Magnetic moments of NaLiFe2O4 (Imma)

The starting structure is that of LiNiO2 (C2/m), with Ni replaced by Fe, and the Li on one of its sites replaced by Na.

Method
VASP relaxed the atoms and the lattice in PBE+U, with PBE PAW potentials (Li_sv, O, Na_pv, Fe_pv), a 520 eV cutoff, Gaussian smearing of 0.05 eV, U = 5.3 eV on Fe d and 5×5×5 k-points along the computed cell's own vectors. r2SCAN was run once at that geometry, with no U, from the same starting spins. The spins are collinear and spin–orbit coupling is left out, so no moment has an orbital part. An atom's moment is the part within a sphere round it, so the atoms' moments needn't add up to the cell's. In a test, such moments on V to Ni lay typically 0.2 to 0.4 μB from measured ordered moments. In a test, a search of spin orders like the one below ended with antiparallel spins for three in four known antiferromagnets, and with parallel ones for seven in eight ferromagnets.

Computing times, on virtual CPUs of a shared server
Method | k-points | Work | Runs | Total CPU time
PBE+U (VASP) | 5×5×5 | 1 cell of 16 atoms, relaxed | 6 | 72 min
r2SCAN (VASP) | 5×5×5 | 1 cell of 16 atoms, fixed geometry | 1 | 34 min
A total includes any relaxation, mostly from another method's geometry, and further runs for band edges, spin states, other properties or references, whose cells and meshes can differ.

The PBE+U formation energy is against the pure elements, each relaxed by the same method but with no U on Fe. It includes the fitted corrections of Wang et al. (2021) that the Materials Project uses: −0.687 eV for each O and −2.256 eV for each Fe. In a test on known compounds, such values lay typically 0.05 eV per atom from measured enthalpies, and over 0.18 in one case of ten. It doesn't show whether the crystal is stable against other compounds.

Structure
The crystal is orthorhombic (Imma). Its 16-atom cell in fractional coordinates:
a, b, c = 6.134, 6.134, 6.162 Å; α, β, γ = 120.15°, 120.15°, 59.25°
Li 0.5 0.5 0
Li 0.5 0.5 0.5
O 0.2384 0.2384 0.7109
O 0.2195 0.7546 0.7371
O 0.2384 0.2384 0.2659
O 0.2454 0.7805 0.2629
O 0.7546 0.2195 0.7371
O 0.7616 0.7616 0.7341
O 0.7805 0.2454 0.2629
O 0.7616 0.7616 0.2891
Na 0.5 0 0
Na 0 0.5 0
Fe 0 0 0
Fe 0.5 0 0.5
Fe 0 0.5 0.5
Fe 0 0 0.5

Spin moments in μB, in the same order of atoms:
PBE+U: 0.00 0.00 −0.09 0.09 −0.09 0.09 0.09 −0.09 0.09 −0.09 −0.01 −0.01 4.27 −4.28 −4.28 4.27
r2SCAN: 0.00 0.00 −0.11 0.11 −0.11 0.11 0.11 −0.11 0.11 −0.11 −0.01 −0.01 4.08 −4.10 −4.10 4.08

Results
Net spin moment of the 16-atom cell: PBE+U gives 0.00 μB, r2SCAN gives 0.00 μB
Formation energy: PBE+U gives −1.853 eV/atom
Volume: PBE+U gives 10.16 Å³ per atom

In PBE+U the state given has antiparallel spins that cancel, and a gap at the computed k-points. Its spins started with sizes of 5 μB on Fe. The crystal was first relaxed from a start with parallel spins, and two other patterns of signs were then tried at that geometry. The lower lay 7 meV per atom of Fe below the first state, so it was relaxed in its turn and is the one given. The first had parallel spins, with a net moment of 20.00 μB for this cell. So small a difference leaves the true order open. The relaxation kept the symmetry of the atoms and their starting spins. Any distortions of under 0.02 Å were then averaged out. The crystal started in the space group C2/m and ended in Imma. That change may belong to this one state at 0 K, and need not be seen in a sample.